Crystal record: TaSnPt2S8 (P2/m)

TaSnPt2S8 was built from TaSnPt2Se8 (P2/m; itself made from PtSe2 by substitution) by replacing Se by S.

Method
The geometry is from r2SCAN+D3(BJ) (VASP, 450 eV cutoff) under symmetry constraints.

Computing times, on virtual CPUs of a shared Intel Xeon server
Method | k-points | One run
r2SCAN+D3(BJ) (VASP) | 6×5×5 | not given
r2SCAN+D3(BJ) (GPAW) | 6×5×5 | 5.6 min on 8 CPUs
r2SCAN+rVV10 (VASP) | 6×5×5 | not given
One run is the wall time to compute the 12-atom cell from scratch, at fixed geometry with those k-points, plus any analysis of its bands, orbitals and charges, which differs between methods.

A machine-learned potential finds that this structure, once disturbed, distorts and gains at least 14 meV per atom. The formation energy's elemental references include the S8 molecule. The density of states is a broadened average over interpolated bands, and can be 20% or more from the value at the Fermi level itself.

Structure
Monoclinic, P2/m (No. 10), with a = 5.582 Å, b = 7.220 Å, c = 6.060 Å, β = 90.5°
S 4o (0.252, 0.240, 0.677), 2n (0.234, 1/2, 0.143), 2m (0.238, 0, 0.160)
Sn 1f (0, 1/2, 1/2)
Ta 1c (0, 0, 1/2)
Pt 2i (0, 0.248, 0)

Properties
Formation energy (eV/atom): r2SCAN+D3(BJ) gives −0.622
Volume per atom (Å³): r2SCAN+D3(BJ) gives 20.35
Density of states within 0.4 eV of E_F (states/eV per atom): r2SCAN+D3(BJ) gives 0.47

It has no band gap in r2SCAN+D3(BJ), and the states at the Fermi level are mainly Ta d, S p and Pt d.